Computed properties of LaYRh2As2 (Pmm2)

This crystal was derived from LaRhAs (I41md) by making a 2 + 2 superlattice of La and Y (001) planes.

Method
VASP relaxed the cell in r2SCAN, with PBE PAW potentials (As, Y_sv, Rh_pv, La), a 450 eV cutoff, Gaussian smearing of 0.1 eV. A copy was also relaxed with PBEsol (VASP) and the machine-learned potential PET-OMat-S.

Computing times, on virtual CPUs of a shared Intel Xeon server
Method | k-points | One run
r2SCAN (VASP) | 7×7×2 | 3.4 min on 6 CPUs
PBEsol (VASP) | 7×7×2 | 5.4 min on 2 CPUs
LAK (VASP) | 7×7×2 | 17 min on 2 CPUs
PET-OMat-S | n/a | under 1 s on 1 CPU
One run is the wall time to compute the 12-atom cell from scratch, at fixed geometry with those k-points, plus any analysis of its bands, orbitals and charges, which differs between methods.

The density of states is a broadened average over interpolated bands, and can be 20% or more from the value at the Fermi level itself.

Structure
data_LaYRh2As2
_symmetry_space_group_name_H-M 'Pmm2'
_symmetry_Int_Tables_number 25
_cell_length_a 4.096
_cell_length_b 4.105
_cell_length_c 14.979
_cell_angle_alpha 90
_cell_angle_beta 90
_cell_angle_gamma 90
loop_
_atom_site_label
_atom_site_fract_x
_atom_site_fract_y
_atom_site_fract_z
As1 0.5 0.5 0.0068
As2 0 0 0.4942
As3 0.5 0 0.2484
As4 0 0.5 0.7518
Rh1 0.5 0 0.4077
Rh2 0 0.5 0.9185
Rh3 0.5 0.5 0.1676
Rh4 0 0 0.6601
Y1 0 0 0.0826
La1 0.5 0.5 0.5812
Y2 0 0.5 0.3302
La2 0.5 0 0.8345

Properties
Property | r2SCAN | PBEsol | PET-OMat-S
Formation energy (eV/atom) | −1.258 | −1.113 | −1.090
Volume per atom (Å³) | 20.99 | 20.44 | 21.32
Bulk modulus (GPa) | n/a | n/a | 107
Density of states within 0.4 eV of E_F (states/eV per atom) | 0.53 | 0.57 | n/a

It has no band gap in r2SCAN. Local-orbital vdW-DF2 in the program SIESTA disagrees on the volume per atom, giving 23.25 Å³.

Stability
At 0 K, PET-OMat-S finds no imaginary vibration in a supercell of 48 atoms.